Relaxed structures: HfZrTaS6

In a sheet of HfZrTaS6, one S atom in 18 (next to 1 Hf and 2 Zr) was replaced by P, As or Br. All runs used one cell of 27 atoms, in which the atoms and the in-plane lattice relaxed.

A sheet of HfZrTaS6, relaxed in r2SCAN (VASP):
27
Lattice="2.0081 -10.479 0 8.1103 6.9861 0 0 0 16.0175" pbc="T T F"
S 2.669 -8.542 6.532
S 5.486 -6.191 6.533
S 1.999 -5.049 6.532
S 4.817 -2.698 6.533
S 1.33 -1.556 6.532
S 4.148 0.795 6.533
S 8.035 -3.892 6.565
S 7.365 -0.399 6.565
S 6.696 3.094 6.565
Ta 7.408 -5.823 8.017
Zr 4.062 -4.654 8.027
Hf 10.102 -3.496 7.991
Ta 6.738 -2.33 8.017
Zr 3.392 -1.161 8.027
Hf 9.433 -0.003 7.991
Ta 6.069 1.163 8.017
Zr 2.723 2.332 8.027
Hf 8.763 3.49 7.991
S 3.33 -6.604 9.495
S 6.144 -4.255 9.48
S 2.661 -3.111 9.495
S 8.712 -1.952 9.46
S 5.475 -0.762 9.48
S 1.992 0.382 9.495
S 8.042 1.541 9.46
S 4.805 2.731 9.48
S 7.373 5.034 9.46

A sheet of HfZrTaS6, relaxed in PBEsol (VASP):
27
Lattice="1.9749 -10.3057 0 7.9714 6.8696 0 0 0 16.0175" pbc="T T F"
S 2.624 -8.401 6.512
S 5.39 -6.09 6.514
S 1.966 -4.965 6.512
S 7.896 -3.829 6.546
S 4.731 -2.655 6.514
S 1.308 -1.53 6.512
S 7.238 -0.394 6.546
S 4.073 0.781 6.514
S 6.58 3.042 6.546
Ta 7.284 -5.727 8.015
Zr 3.992 -4.577 8.019
Hf 9.932 -3.439 8
Ta 6.625 -2.292 8.015
Zr 3.334 -1.142 8.019
Hf 9.274 -0.003 8
Ta 5.967 1.143 8.015
Zr 2.675 2.293 8.019
Hf 8.616 3.432 8
S 3.28 -6.494 9.514
S 6.038 -4.185 9.495
S 2.622 -3.059 9.514
S 8.561 -1.921 9.484
S 5.379 -0.75 9.495
S 1.964 0.376 9.514
S 7.903 1.514 9.484
S 4.721 2.685 9.495
S 7.245 4.95 9.484

A sheet of HfZrTaS6, relaxed in BEEF-vdW (VASP):
27
Lattice="2.0105 -10.4918 0 8.1148 6.9935 0 0 0 16.0175" pbc="T T F"
S 2.674 -8.552 6.516
S 5.487 -6.2 6.517
S 2.004 -5.054 6.516
S 8.038 -3.898 6.548
S 4.817 -2.703 6.517
S 1.334 -1.557 6.516
S 7.368 -0.401 6.548
S 4.146 0.795 6.517
S 6.698 3.096 6.548
Ta 7.41 -5.831 8.015
Zr 4.067 -4.659 8.026
Hf 10.11 -3.501 7.993
Ta 6.74 -2.334 8.015
Zr 3.397 -1.162 8.026
Hf 9.44 -0.004 7.993
Ta 6.07 1.163 8.015
Zr 2.726 2.335 8.026
Hf 8.77 3.493 7.993
S 3.339 -6.611 9.51
S 6.147 -4.261 9.496
S 2.669 -3.114 9.51
S 8.715 -1.956 9.477
S 5.477 -0.763 9.496
S 1.999 0.383 9.51
S 8.045 1.542 9.477
S 4.807 2.734 9.496
S 7.375 5.039 9.477

P substituting for S (next to 1 Hf and 2 Zr) in a sheet of HfZrTaS6, 1 in 18, relaxed in r2SCAN (VASP):
27
Lattice="2.0144 -10.5117 0 8.1541 7.0114 0 0 0 16.0175" pbc="T T F"
S 2.67 -8.563 6.547
S 5.519 -6.226 6.537
S 1.993 -5.067 6.526
S 4.841 -2.687 6.537
S 1.33 -1.568 6.547
S 8.097 -3.897 6.569
S 7.404 -0.391 6.563
S 4.18 0.801 6.551
S 6.734 3.101 6.563
Ta 7.442 -5.834 7.972
Zr 4.071 -4.669 7.98
Ta 6.772 -2.34 7.972
Hf 0.036 0.007 8.049
Hf 9.49 -0.002 7.999
Ta 6.09 1.167 8.016
Hf 8.817 3.51 7.999
Zr 3.355 -1.127 8.079
Zr 2.7 2.288 8.079
S 6.176 -4.265 9.427
S 8.732 -1.945 9.446
S 8.079 1.548 9.449
S 7.394 5.035 9.446
S 3.336 -6.592 9.482
S 2.677 -3.153 9.482
S 5.534 -0.766 9.455
S 4.859 2.757 9.455
P 2.016 0.386 9.568

P substituting for S (next to 1 Hf and 2 Zr) in a sheet of HfZrTaS6, 1 in 18, relaxed in PBEsol (VASP):
27
Lattice="1.9805 -10.3352 0 8.0131 6.8929 0 0 0 16.0175" pbc="T T F"
S 2.623 -8.419 6.523
S 5.421 -6.124 6.518
S 1.958 -4.982 6.509
S 4.753 -2.641 6.518
S 1.305 -1.543 6.523
S 7.276 -0.387 6.548
S 4.108 0.787 6.524
S 6.618 3.049 6.548
S 7.958 -3.832 6.553
Ta 7.315 -5.735 7.982
Zr 3.996 -4.592 7.978
Ta 6.657 -2.302 7.982
Hf 0.028 0.005 8.044
Hf 9.326 -0.003 8.007
Ta 5.989 1.148 8.015
Hf 8.664 3.451 8.007
Zr 3.306 -1.116 8.058
Zr 2.659 2.259 8.058
S 3.287 -6.484 9.501
S 6.065 -4.195 9.451
S 2.638 -3.095 9.501
S 8.585 -1.915 9.475
S 5.431 -0.75 9.472
S 7.939 1.521 9.475
S 4.769 2.705 9.472
S 7.269 4.953 9.475
P 1.989 0.381 9.58

P substituting for S (next to 1 Hf and 2 Zr) in a sheet of HfZrTaS6, 1 in 18, relaxed in BEEF-vdW (VASP):
27
Lattice="2.0167 -10.5241 0 8.16 7.019 0 0 0 16.0175" pbc="T T F"
S 2.676 -8.573 6.53
S 5.521 -6.234 6.52
S 1.998 -5.072 6.513
S 4.842 -2.691 6.52
S 1.334 -1.569 6.53
S 7.409 -0.392 6.547
S 4.181 0.801 6.533
S 6.739 3.103 6.547
S 8.103 -3.902 6.552
Ta 7.445 -5.843 7.968
Zr 4.074 -4.675 7.979
Ta 6.774 -2.343 7.968
Hf 0.037 0.007 8.049
Hf 9.498 -0.004 8.004
Ta 6.09 1.167 8.018
Hf 8.824 3.515 8.004
Zr 3.357 -1.127 8.077
Zr 2.702 2.288 8.077
S 6.18 -4.271 9.441
S 3.346 -6.6 9.497
S 2.686 -3.154 9.497
S 8.739 -1.949 9.464
S 5.535 -0.767 9.471
S 8.083 1.549 9.467
S 4.859 2.759 9.471
S 7.399 5.042 9.464
P 2.024 0.388 9.588

As substituting for S (next to 1 Hf and 2 Zr) in a sheet of HfZrTaS6, 1 in 18, relaxed in r2SCAN (VASP):
27
Lattice="2.0156 -10.518 0 8.1577 7.0154 0 0 0 16.0175" pbc="T T F"
S 2.674 -8.575 6.55
S 5.524 -6.23 6.53
S 1.992 -5.07 6.517
S 4.845 -2.687 6.53
S 1.33 -1.562 6.55
S 8.1 -3.9 6.568
S 7.407 -0.392 6.557
S 4.179 0.801 6.551
S 6.737 3.102 6.557
Ta 7.445 -5.843 7.971
Zr 4.072 -4.672 7.97
Ta 6.773 -2.337 7.971
Hf 0.015 0.003 8.043
Hf 9.495 -0.002 7.993
Ta 6.095 1.168 8.012
Hf 8.821 3.511 7.993
Zr 3.367 -1.139 8.067
Zr 2.707 2.303 8.067
S 6.178 -4.268 9.419
S 8.733 -1.941 9.444
S 8.084 1.549 9.441
S 7.397 5.032 9.444
S 3.335 -6.59 9.473
S 2.678 -3.162 9.473
S 5.54 -0.763 9.452
S 4.866 2.757 9.452
As 2.023 0.388 9.706

As substituting for S (next to 1 Hf and 2 Zr) in a sheet of HfZrTaS6, 1 in 18, relaxed in PBEsol (VASP):
27
Lattice="1.981 -10.3378 0 8.0142 6.8945 0 0 0 16.0175" pbc="T T F"
S 2.624 -8.426 6.524
S 5.423 -6.125 6.511
S 1.959 -4.983 6.502
S 4.756 -2.642 6.511
S 1.304 -1.538 6.524
S 7.279 -0.386 6.54
S 4.106 0.787 6.521
S 6.62 3.05 6.54
S 7.955 -3.834 6.556
Zr 3.999 -4.592 7.973
Ta 6.652 -2.289 7.982
Zr 3.315 -1.127 8.04
Hf 0.001 0 8.033
Hf 9.329 -0.002 8.002
Ta 5.992 1.148 8.009
Zr 2.664 2.273 8.04
Hf 8.668 3.451 8.002
Ta 5.335 4.586 7.982
S 6.068 -4.196 9.442
S 3.285 -6.483 9.494
S 2.637 -3.099 9.494
S 8.585 -1.909 9.473
S 5.432 -0.745 9.471
S 7.941 1.522 9.47
S 4.772 2.701 9.471
S 7.271 4.948 9.473
As 1.998 0.383 9.719

As substituting for S (next to 1 Hf and 2 Zr) in a sheet of HfZrTaS6, 1 in 18, relaxed in BEEF-vdW (VASP):
27
Lattice="2.0174 -10.5275 0 8.1615 7.021 0 0 0 16.0175" pbc="T T F"
S 2.678 -8.581 6.53
S 5.524 -6.235 6.513
S 1.997 -5.074 6.504
S 4.845 -2.692 6.513
S 1.333 -1.564 6.53
S 7.411 -0.392 6.541
S 4.18 0.801 6.53
S 6.741 3.104 6.541
S 8.104 -3.904 6.55
Ta 7.445 -5.851 7.968
Zr 4.074 -4.676 7.971
Ta 6.772 -2.338 7.968
Hf 0.012 0.002 8.037
Hf 9.501 -0.003 7.998
Ta 6.093 1.168 8.014
Hf 8.827 3.515 7.998
Zr 3.368 -1.138 8.058
Zr 2.708 2.302 8.058
S 6.181 -4.273 9.435
S 3.345 -6.598 9.489
S 2.686 -3.16 9.489
S 8.739 -1.946 9.462
S 5.538 -0.764 9.468
S 8.086 1.55 9.461
S 4.863 2.757 9.468
S 7.401 5.038 9.462
As 2.034 0.39 9.742

Br substituting for S (next to 1 Hf and 2 Zr) in a sheet of HfZrTaS6, 1 in 18, relaxed in r2SCAN (VASP) (doubtful: the cells may differ in a second way, such as a distortion that only some of them made, so their differences needn't come from the stated change):
27
Lattice="2.0089 -10.483 0 8.1471 6.9952 0 0 0 16.0175" pbc="T T F"
S 5.508 -6.213 6.529
S 2.049 -5.041 6.522
S 4.83 -2.674 6.529
S 7.43 -0.358 6.498
S 4.143 0.794 6.548
S 6.771 3.08 6.498
S 2.699 -8.588 6.573
S 7.955 -3.91 6.602
S 1.342 -1.506 6.573
Hf 9.919 -3.533 7.898
Zr 4.784 -8.093 7.994
Hf 1.354 -6.964 7.954
Hf 0.692 -3.512 7.954
Ta 6.714 -2.075 8.021
Zr 3.462 -1.195 7.994
Ta 6.093 1.168 8.019
Ta 5.472 4.41 8.021
Zr 4.16 -4.637 8.083
S 6.228 -4.241 9.38
S 8.726 -1.913 9.431
S 8.097 1.552 9.433
S 7.401 5.003 9.431
S 3.346 -6.606 9.485
S 2.675 -3.108 9.485
S 5.444 -0.722 9.546
S 4.791 2.683 9.546
Br 1.951 0.374 9.749

Br substituting for S (next to 1 Hf and 2 Zr) in a sheet of HfZrTaS6, 1 in 18, relaxed in PBEsol (VASP) (doubtful: this method may have relaxed the cell to another structure than the given one):
27
Lattice="1.9749 -10.3058 0 7.9787 6.8711 0 0 0 16.0175" pbc="T T F"
S 2.648 -8.421 6.539
S 5.395 -6.069 6.474
S 1.97 -4.965 6.509
S 7.848 -3.838 6.51
S 4.744 -2.672 6.474
S 1.322 -1.503 6.539
S 7.247 -0.392 6.544
S 4.063 0.779 6.521
S 6.589 3.044 6.544
Hf 9.803 -3.464 7.927
Zr 4.708 -7.923 7.971
Zr 4.007 -4.574 8.025
Ta 6.613 -2.274 8.028
Zr 3.421 -1.203 7.971
Hf 9.287 -0.002 7.992
Ta 5.976 1.145 8.009
Hf 8.628 3.435 7.992
Ta 5.304 4.557 8.028
S 3.292 -6.499 9.508
S 6.042 -4.184 9.502
S 2.631 -3.05 9.508
S 8.569 -1.926 9.479
S 5.379 -0.744 9.506
S 7.917 1.517 9.48
S 4.723 2.68 9.506
S 7.25 4.958 9.479
Br 1.954 0.374 9.73

Br substituting for S (next to 1 Hf and 2 Zr) in a sheet of HfZrTaS6, 1 in 18, relaxed in BEEF-vdW (VASP) (doubtful: the cells may differ in a second way, such as a distortion that only some of them made, so their differences needn't come from the stated change):
27
Lattice="2.0132 -10.5058 0 8.1598 7.0095 0 0 0 16.0175" pbc="T T F"
S 5.514 -6.226 6.517
S 2.057 -5.052 6.506
S 4.835 -2.682 6.517
S 7.438 -0.357 6.476
S 4.147 0.795 6.535
S 6.78 3.081 6.476
S 2.711 -8.604 6.561
S 7.962 -3.92 6.583
S 1.351 -1.509 6.561
Hf 1.356 -6.976 7.949
Hf 0.694 -3.523 7.949
Hf 9.927 -3.544 7.888
Zr 4.801 -8.108 7.998
Ta 6.721 -2.071 8.017
Zr 3.476 -1.197 7.998
Ta 6.097 1.168 8.018
Ta 5.48 4.409 8.017
Zr 4.175 -4.646 8.097
S 6.241 -4.25 9.391
S 8.737 -1.919 9.441
S 8.107 1.553 9.447
S 7.409 5.013 9.441
S 3.353 -6.619 9.498
S 2.682 -3.116 9.498
S 5.453 -0.724 9.57
S 4.799 2.689 9.57
Br 1.961 0.376 9.78
